Relaxed structures: TiW2Mn

In TiW2Mn, one Mn atom in 8 was replaced by Cr, Fe or Mo. All runs used one cell of 32 atoms, in which the atoms and the lattice relaxed.

TiW2Mn (F-43m), relaxed in r2SCAN:
{"group": "F-43m", "cell": {"a": 6.144}, "sites": [["Mn", "4c", 0.25, 0.25, 0.25], ["Ti", "4a", 0, 0, 0], ["W", "4b", 0, 0, 0.5], ["W", "4d", 0.25, 0.25, 0.75]]}

TiW2Mn (F-43m), relaxed in r2SCAN+rVV10:
{"group": "F-43m", "cell": {"a": 6.129}, "sites": [["Mn", "4c", 0.25, 0.25, 0.25], ["Ti", "4a", 0, 0, 0], ["W", "4b", 0, 0, 0.5], ["W", "4d", 0.25, 0.25, 0.75]]}

Cr substituting for Mn in TiW2Mn (F-43m), 1 in 8, relaxed in r2SCAN:
{"group": "F-43m", "cell": {"a": 12.298}, "sites": [["Cr", "4a", 0, 0, 0], ["Mn", "4b", 0, 0, 0.5], ["Mn", "24g", 0, 0.25, 0.25], ["Ti", "16e", 0.1249, 0.1249, 0.6249], ["Ti", "16e", 0.1257, 0.1257, 0.1257], ["W", "4c", 0.25, 0.25, 0.25], ["W", "4d", 0.25, 0.25, 0.75], ["W", "16e", 0.1249, 0.1249, 0.3751], ["W", "16e", 0.1251, 0.1251, 0.8749], ["W", "24f", 0, 0, 0.2499]]}

Cr substituting for Mn in TiW2Mn (F-43m), 1 in 8, relaxed in PBEsol:
{"group": "F-43m", "cell": {"a": 12.227}, "sites": [["Cr", "4a", 0, 0, 0], ["Mn", "4b", 0, 0, 0.5], ["Mn", "24g", 0, 0.25, 0.25], ["Ti", "16e", 0.1249, 0.1249, 0.6249], ["Ti", "16e", 0.1256, 0.1256, 0.1256], ["W", "4c", 0.25, 0.25, 0.25], ["W", "4d", 0.25, 0.25, 0.75], ["W", "16e", 0.1249, 0.1249, 0.3751], ["W", "16e", 0.1251, 0.1251, 0.8749], ["W", "24f", 0, 0, 0.2499]]}

Cr substituting for Mn in TiW2Mn (F-43m), 1 in 8, relaxed in r2SCAN+rVV10:
{"group": "F-43m", "cell": {"a": 12.267}, "sites": [["Cr", "4a", 0, 0, 0], ["Mn", "4b", 0, 0, 0.5], ["Mn", "24g", 0, 0.25, 0.25], ["Ti", "16e", 0.1249, 0.1249, 0.6249], ["Ti", "16e", 0.1257, 0.1257, 0.1257], ["W", "4c", 0.25, 0.25, 0.25], ["W", "4d", 0.25, 0.25, 0.75], ["W", "16e", 0.1249, 0.1249, 0.3751], ["W", "16e", 0.1251, 0.1251, 0.8749], ["W", "24f", 0, 0, 0.2499]]}

Fe substituting for Mn in TiW2Mn (F-43m), 1 in 8, relaxed in r2SCAN:
{"group": "F-43m", "cell": {"a": 12.286}, "sites": [["Fe", "4a", 0, 0, 0], ["Mn", "4b", 0, 0, 0.5], ["Mn", "24g", 0.0001, 0.25, 0.75], ["Ti", "16e", 0.1248, 0.1248, 0.1248], ["Ti", "16e", 0.1248, 0.1248, 0.6248], ["W", "4c", 0.25, 0.25, 0.25], ["W", "4d", 0.25, 0.25, 0.75], ["W", "16e", 0.1251, 0.1251, 0.3749], ["W", "16e", 0.1255, 0.1255, 0.8745], ["W", "24f", 0, 0, 0.2497]]}

Fe substituting for Mn in TiW2Mn (F-43m), 1 in 8, relaxed in PBEsol:
{"group": "F-43m", "cell": {"a": 12.214}, "sites": [["Fe", "4a", 0, 0, 0], ["Mn", "4b", 0, 0, 0.5], ["Mn", "24g", 0.0001, 0.25, 0.75], ["Ti", "16e", 0.1248, 0.1248, 0.1248], ["Ti", "16e", 0.1249, 0.1249, 0.6249], ["W", "4c", 0.25, 0.25, 0.25], ["W", "4d", 0.25, 0.25, 0.75], ["W", "16e", 0.1251, 0.1251, 0.3749], ["W", "16e", 0.1255, 0.1255, 0.8745], ["W", "24f", 0, 0, 0.2497]]}

Fe substituting for Mn in TiW2Mn (F-43m), 1 in 8, relaxed in r2SCAN+rVV10:
{"group": "F-43m", "cell": {"a": 12.254}, "sites": [["Fe", "4a", 0, 0, 0], ["Mn", "4b", 0, 0, 0.5], ["Mn", "24g", 0.0001, 0.25, 0.75], ["Ti", "16e", 0.1248, 0.1248, 0.1248], ["Ti", "16e", 0.1248, 0.1248, 0.6248], ["W", "4c", 0.25, 0.25, 0.25], ["W", "4d", 0.25, 0.25, 0.75], ["W", "16e", 0.1251, 0.1251, 0.3749], ["W", "16e", 0.1255, 0.1255, 0.8745], ["W", "24f", 0, 0, 0.2497]]}

Mo substituting for Mn in TiW2Mn (F-43m), 1 in 8, relaxed in r2SCAN:
{"group": "F-43m", "cell": {"a": 12.335}, "sites": [["Mn", "4b", 0, 0, 0.5], ["Mn", "24g", 0.0002, 0.25, 0.75], ["Mo", "4a", 0, 0, 0], ["Ti", "16e", 0.1248, 0.1248, 0.6248], ["Ti", "16e", 0.127, 0.127, 0.127], ["W", "4c", 0.25, 0.25, 0.25], ["W", "4d", 0.25, 0.25, 0.75], ["W", "16e", 0.1247, 0.1247, 0.3753], ["W", "16e", 0.1261, 0.1261, 0.8739], ["W", "24f", 0, 0, 0.2508]]}

Mo substituting for Mn in TiW2Mn (F-43m), 1 in 8, relaxed in PBEsol:
{"group": "F-43m", "cell": {"a": 12.263}, "sites": [["Mn", "4b", 0, 0, 0.5], ["Mn", "24g", 0.0001, 0.25, 0.75], ["Mo", "4a", 0, 0, 0], ["Ti", "16e", 0.1248, 0.1248, 0.6248], ["Ti", "16e", 0.1268, 0.1268, 0.1268], ["W", "4c", 0.25, 0.25, 0.25], ["W", "4d", 0.25, 0.25, 0.75], ["W", "16e", 0.1247, 0.1247, 0.3753], ["W", "16e", 0.126, 0.126, 0.874], ["W", "24f", 0, 0, 0.251]]}

Mo substituting for Mn in TiW2Mn (F-43m), 1 in 8, relaxed in r2SCAN+rVV10:
{"group": "F-43m", "cell": {"a": 12.303}, "sites": [["Mn", "4b", 0, 0, 0.5], ["Mn", "24g", 0.0002, 0.25, 0.75], ["Mo", "4a", 0, 0, 0], ["Ti", "16e", 0.1248, 0.1248, 0.6248], ["Ti", "16e", 0.127, 0.127, 0.127], ["W", "4c", 0.25, 0.25, 0.25], ["W", "4d", 0.25, 0.25, 0.75], ["W", "16e", 0.1247, 0.1247, 0.3753], ["W", "16e", 0.1261, 0.1261, 0.8739], ["W", "24f", 0, 0, 0.2508]]}
